CdPbHg4Zn2Te8 (Cm)

CdPbHg4Zn2Te8 was modelled from CdHg2ZnTe4 (P3m1; itself made from CdTe by substitution) by replacing 50% of the Cd by Mg in an ordered pattern, then replacing Mg by Pb.

Method
r2SCAN: meta-GGA DFT (VASP), gave the structure
HSE06: hybrid DFT (VASP), at the r2SCAN geometry

Computing times, on virtual CPUs of a shared Intel Xeon server
Method | k-points | One run
r2SCAN (VASP) | 5×3×5 | not given
r2SCAN (GPAW) | 5×3×5 | 97 min on 8 CPUs
HSE06 (VASP) | 3×2×3 | not given
One run is the wall time to compute the 16-atom cell from scratch, at fixed geometry with those k-points, plus any analysis of its bands, orbitals and charges, which differs between methods.

An atom moved by 1.0 Å as the cell relaxed, so its bonds may not be those that it was built with. Spin-orbit coupling is left out of the properties listed below, though the crystal holds Hg, Pb and Te.

Structure
data_CdPbHg4Zn2Te8
_symmetry_space_group_name_H-M 'Cm'
_symmetry_Int_Tables_number 8
_cell_length_a 30.979
_cell_length_b 4.556
_cell_length_c 7.744
_cell_angle_alpha 90
_cell_angle_beta 98.17
_cell_angle_gamma 90
loop_
_atom_site_label
_atom_site_fract_x
_atom_site_fract_y
_atom_site_fract_z
Zn1 0.1259 0 0.0986
Zn2 0.6192 0 0.5828
Pb1 0.7597 0 0.9871
Cd1 0.2484 0 0.5173
Te1 0.5999 0 0.9158
Te2 0.0944 0 0.4053
Te3 0.2135 0 0.1507
Te4 0.705 0 0.6233
Te5 0.8448 0 0.2843
Te6 0.3335 0 0.7485
Te7 0.4742 0 0.5064
Te8 0.9662 0 0.983
Hg1 0.5084 0 0.868
Hg2 0.0007 0 0.3356
Hg3 0.3838 0 0.4575
Hg4 0.8726 0 0.9524

Properties
Method | Band gap (eV) | Formation energy (eV/atom) | Volume per atom (Å³) | Harmonic-mean electron mass (m_e)
r2SCAN | 0.32 | −0.308 | 33.81 | 0.082
HSE06 | 0.70 | n/a | n/a | n/a

In r2SCAN the gap is direct; the valence edge is mainly Te p; the conduction edge is mainly Hg s, Te p and Te s. All-electron LDA in the program FLEUR disagrees on the band gap, giving 0.00 eV. SG4 typically makes a semiconductor's gap 1.2 eV too narrow. SG4 in the program VASP disagrees on the band gap, giving 0.07 eV.

Stability
At 0 K, the machine-learned potential PET-OMat-S finds a vibration that is very soft or unstable.